Monoclinic ScNbS4 from first principles

This crystal was derived from ScNbO4 (P2/c) by replacing O by S.

The geometry is from r2SCAN (our DFT code, 500 eV cutoff) under symmetry constraints. Single-point runs followed with the hybrid HSE06 (our DFT code). Values from PBEsol (our DFT code) and the machine-learned potential SevenNet-l3i5 follow a separate relaxation.

Computing times, on virtual CPUs of a shared AMD EPYC server
Method | k-points | One run
r2SCAN (our DFT code) | 6×5×6 | 90 s on 1 CPU
r2SCAN (VASP) | 6×5×6 | not given
PBEsol (our DFT code) | 6×5×6 | 46 s on 1 CPU
LAK (VASP) | 6×5×6 | not given
MVS (VASP) | 6×5×6 | not given
HSE06 (our DFT code) | 3×3×3 | 68 s on 1 CPU
DD-RSH-CAM (our DFT code) | 3×3×3 | 81 s on 1 CPU
SevenNet-l3i5 | n/a | under 1 s on 1 CPU
PBEsol+DMFT (w2dynamics) | 6×6×6 | not given
One run is the wall time to compute the 12-atom cell from scratch, at fixed geometry with those k-points, plus any analysis of its bands, orbitals and charges, which differs between methods. One run of DD-RSH-CAM (our DFT code) leaves out the run for its permittivity. DMFT's k-points and times are for primitive cells, which can have fewer atoms, and one run covers its bands and all the iterations of its loop.

The formation energy's elemental references include the S8 molecule.

The crystal is monoclinic (P2/c). Its primitive cell in extended XYZ format, in Å:
12
Lattice="5.7176 0 -0.0247 0 7.1554 0 -0.1183 0 6.2453" pbc="T T T"
S 1.394 0.91 0.576
S 4.205 6.246 5.645
S 4.264 0.91 2.522
S 1.335 6.246 3.699
S 1.452 2.763 3.557
S 4.147 4.392 2.664
S 4.088 2.763 5.787
S 1.511 4.392 0.434
Sc -0.089 0.979 4.684
Sc -0.03 6.177 1.561
Nb 2.77 4.583 4.672
Nb 2.829 2.572 1.549

Sc has 6 S at 2.54 to 2.61 Å; Nb has 6 S at 2.40 to 2.51 Å.

Band gap (eV): r2SCAN gives 0.52, HSE06 gives 0.92, PBEsol gives 0.10
Formation energy (eV/atom): r2SCAN gives −1.421, PBEsol gives −1.232, SevenNet-l3i5 gives −1.163
Volume per atom (Å³): r2SCAN gives 21.29, PBEsol gives 20.40, SevenNet-l3i5 gives 21.46
Bulk modulus (GPa): PBEsol gives 61, SevenNet-l3i5 gives 65
Harmonic-mean electron mass (m_e): r2SCAN gives 0.378
Harmonic-mean hole mass (m_e): r2SCAN gives 0.25

In r2SCAN the gap is direct; the valence edge is mainly S p; the conduction edge is mainly Nb d. Dynamical mean-field theory (PBEsol+DMFT in w2dynamics; U = 3.1 eV and J = 0.48 eV on Nb d; a static U of 3 eV on S p) describes the paramagnet at 600 K. Such results depend on U and J, and a gap is typically 0.6 eV off. The paramagnet is an insulator, whose states are 7% Nb d just below the gap and 66% just above. It has a gap of about 0.6 eV and no large unscreened d moment.

At 0 K, PBEsol finds a vibration that is very soft or unstable.